Relaxed structures: In5GaAs6

Shear strain was applied to In5GaAs6 between [001] and [010]. The strain is the decrease of the right angle between them, in hundredths of a radian. Indices refer to the conventional cell of the ordered crystal (Cm). On the cubic axes of the simpler crystal in which In and Ga aren't told apart, [001] is of the type <211> and [010] is of the type <110>. Only the atoms relaxed in the strained cells.

In5GaAs6 (Cm), relaxed in TPSS (VASP):
{"group": "Cm", "cell": {"a": 7.45, "b": 12.915, "c": 7.456, "beta": 109.44}, "sites": [["As", "2a", 0.2869, 0.5, 0.3552], ["As", "2a", 0.3092, 0, 0.8812], ["As", "4b", 0.2859, 0.3422, 0.8795], ["As", "4b", 0.2906, 0.1681, 0.377], ["Ga", "2a", 0.167, 0.5, 0.9989], ["In", "2a", 0.1666, 0, 0.501], ["In", "4b", 0.1666, 0.337, 0.5004], ["In", "4b", 0.167, 0.1673, 0.9999]]}

In5GaAs6 (Cm), relaxed in PBEsol (CP2K):
{"group": "Cm", "cell": {"a": 7.418, "b": 12.854, "c": 7.421, "beta": 109.45}, "sites": [["As", "2a", 0.025, 0, 0.119], ["As", "2a", 0.0468, 0.5, 0.6454], ["As", "4b", 0.0423, 0.168, 0.6224], ["As", "4b", 0.0469, 0.3418, 0.1205], ["Ga", "2a", 0.1671, 0.5, 0.003], ["In", "2a", 0.1676, 0, 0.499], ["In", "4b", 0.1661, 0.1673, 0.9995], ["In", "4b", 0.1664, 0.337, 0.4994]]}

In5GaAs6 (Cm), +1.5% shear strain between [001] and [010], relaxed in PBE (GPAW):
12
Lattice="-1.2931 -6.4858 -3.5246 -2.4891 -0.0187 -7.0492 7.4783 0.0561 0" pbc="T T T"
In 1.201 -6.418 -7.051
Ga -2.513 -4.333 -7.05
In 1.229 -2.183 -7.05
In -2.489 -0.02 -7.048
As -1.333 -6.39 -6.205
As 2.585 -4.304 -6.197
As -1.304 -2.278 -6.204
As 2.481 -0.004 -6.173
In 2.457 -4.291 -3.525
In 6.217 -2.099 -3.524
As 3.708 -2.121 -2.647
As -0.033 -4.324 -2.533

In5GaAs6 (Cm), +1.5% shear strain between [001] and [010], relaxed in PBEsol (CP2K):
12
Lattice="-1.2831 -6.4364 -3.4977 -2.4698 -0.0185 -6.9953 7.4205 0.0557 -0.0001" pbc="T T T"
In 1.191 -6.362 -6.995
Ga -2.481 -4.301 -6.999
In 1.219 -2.171 -6.993
In 4.949 0.034 -6.992
As -1.326 -6.336 -6.158
As 2.583 -4.27 -6.156
As -1.298 -2.269 -6.157
As 2.456 -0.004 -6.125
In 2.434 -4.258 -3.505
In 6.166 -2.082 -3.495
As 3.674 -2.103 -2.627
As -0.034 -4.292 -2.507

In5GaAs6 (Cm), +3% shear strain between [001] and [010], relaxed in PBE (GPAW):
12
Lattice="-1.3417 -6.4951 -3.5246 -2.4891 -0.0373 -7.0492 7.4783 0.1122 0" pbc="T T T"
In 1.154 -6.401 -7.052
Ga -2.546 -4.349 -7.05
In 1.212 -2.166 -7.049
As -1.38 -6.406 -6.205
As 2.553 -4.289 -6.196
As -1.321 -2.295 -6.204
As 2.481 0.01 -6.173
In -1.341 -6.492 -3.523
In 2.425 -4.266 -3.525
In 6.2 -2.047 -3.524
As 3.692 -2.098 -2.647
As -0.065 -4.33 -2.533

In5GaAs6 (Cm), +3% shear strain between [001] and [010], relaxed in PBEsol (CP2K):
12
Lattice="-1.3313 -6.4457 -3.4977 -2.4698 -0.037 -6.9953 7.4205 0.1113 -0.0001" pbc="T T T"
In 3.619 -6.369 -10.489
In 1.145 -6.344 -6.997
Ga -2.514 -4.318 -6.995
In 1.2 -2.154 -6.995
As -1.372 -6.353 -6.157
As 2.55 -4.256 -6.156
As -1.315 -2.286 -6.156
As 2.457 0.009 -6.127
In 2.4 -4.232 -3.505
In 6.15 -2.031 -3.495
As 3.658 -2.081 -2.628
As -0.066 -4.298 -2.504

In5GaAs6 (Cm), +4.5% shear strain between [001] and [010], relaxed in PBE (GPAW):
12
Lattice="-1.3903 -6.5045 -3.5246 -2.4891 -0.056 -7.0492 7.4783 0.1682 0" pbc="T T T"
In 1.106 -6.385 -7.053
Ga -2.579 -4.365 -7.05
In 1.194 -2.15 -7.049
As -1.427 -6.423 -6.205
As 2.52 -4.274 -6.196
As -1.339 -2.311 -6.203
As 2.482 0.024 -6.173
In -1.389 -6.496 -3.523
In 2.392 -4.24 -3.525
In 6.183 -1.996 -3.525
As 3.675 -2.075 -2.646
As -0.097 -4.336 -2.533

In5GaAs6 (Cm), +4.5% shear strain between [001] and [010], relaxed in TPSS (VASP):
12
Lattice="-1.3858 -6.4855 -3.5126 -2.481 -0.0558 -7.0253 7.4562 0.1678 -0.0008" pbc="T T T"
In 1.103 -6.36 -7.03
Ga -2.571 -4.352 -7.025
In 1.19 -2.148 -7.026
As -1.427 -6.391 -6.188
As 2.528 -4.262 -6.179
As -1.339 -2.318 -6.186
As 2.474 0.02 -6.155
In -1.382 -6.478 -3.51
In 2.384 -4.227 -3.514
In 6.166 -1.988 -3.513
As 3.663 -2.067 -2.639
As -0.097 -4.323 -2.511

In5GaAs6 (Cm), +4.5% shear strain between [001] and [010], relaxed in PBEsol (CP2K):
12
Lattice="-1.3795 -6.4549 -3.4977 -2.4698 -0.0556 -6.9953 7.4205 0.167 -0.0001" pbc="T T T"
In 1.098 -6.327 -6.998
Ga -2.544 -4.334 -6.997
In 1.182 -2.136 -6.994
As -1.418 -6.37 -6.157
As 2.519 -4.241 -6.157
As -1.332 -2.303 -6.156
As 2.457 0.023 -6.127
In 6.041 -6.28 -3.493
In 2.368 -4.206 -3.506
In 6.132 -1.98 -3.495
As 3.64 -2.058 -2.627
As -0.098 -4.304 -2.504
